Relaxed structures: TiO2

One point defect at a time was put into TiO2: O vacancy; Ti vacancy; C interstitial. The perfect cell has 24 atoms. Its lattice was held, and the atoms relaxed.

A neutral Ti vacancy in TiO2 (P42/mnm), 24-atom cell, spin-polarized, relaxed in PBEsol (Quantum ESPRESSO):
23
Lattice="-4.594 4.594 0 -4.594 -4.594 0 4.594 0 5.8809" pbc="T T T"
Ti -4.564 -4.495 0.035
O -3.244 1.376 0.014
O -6.004 -1.411 0.087
Ti -4.629 -0.069 0.117
O -3.718 -0.861 1.496
O -5.475 0.888 1.472
O -0.954 0.872 1.486
Ti -2.352 2.27 1.491
O -3.734 3.666 1.484
Ti -4.676 -0.015 2.853
Ti 0.095 0.075 2.924
O -1.423 3.198 2.888
O -3.245 -3.203 3.043
O -3.238 1.368 2.957
O -1.367 -1.155 3.303
O -0.932 -3.653 4.434
Ti -2.351 -2.362 4.359
O 0.929 -0.908 4.407
O -0.951 0.873 4.388
O -3.734 -0.934 4.465
Ti -2.371 2.254 4.506
O -1.176 3.216 5.569
O -3.246 1.364 5.8

A neutral C interstitial in TiO2 (P42/mnm), 24-atom cell, relaxed in PBEsol (Quantum ESPRESSO):
25
Lattice="-4.594 4.594 0 -4.594 -4.594 0 4.594 0 5.8809" pbc="T T T"
O -1.503 -1.394 0.012
O -7.762 1.218 0.047
O -2.946 1.264 0.205
C -2.142 1.658 1.191
Ti -2.359 -2.325 1.437
O -1.102 0.924 1.417
O -3.754 -1.048 1.489
Ti -6.773 -0.842 1.506
O -5.528 0.773 1.487
O -3.976 3.68 1.497
O -3.155 -3.358 2.897
O -1.484 -1.362 2.95
Ti -4.43 0.012 2.964
O -3.107 1.265 2.985
Ti -0.129 0.022 3.069
O -1.394 3.305 3.091
Ti -2.281 -2.344 4.311
O 0.875 -0.953 4.349
O -0.84 -3.625 4.415
Ti -2.342 2.209 4.407
O -3.74 -1.048 4.476
O -0.769 1.051 4.506
O -1.38 -1.227 5.714
Ti -0.118 4.488 5.763
Ti 0.121 -0.044 5.857
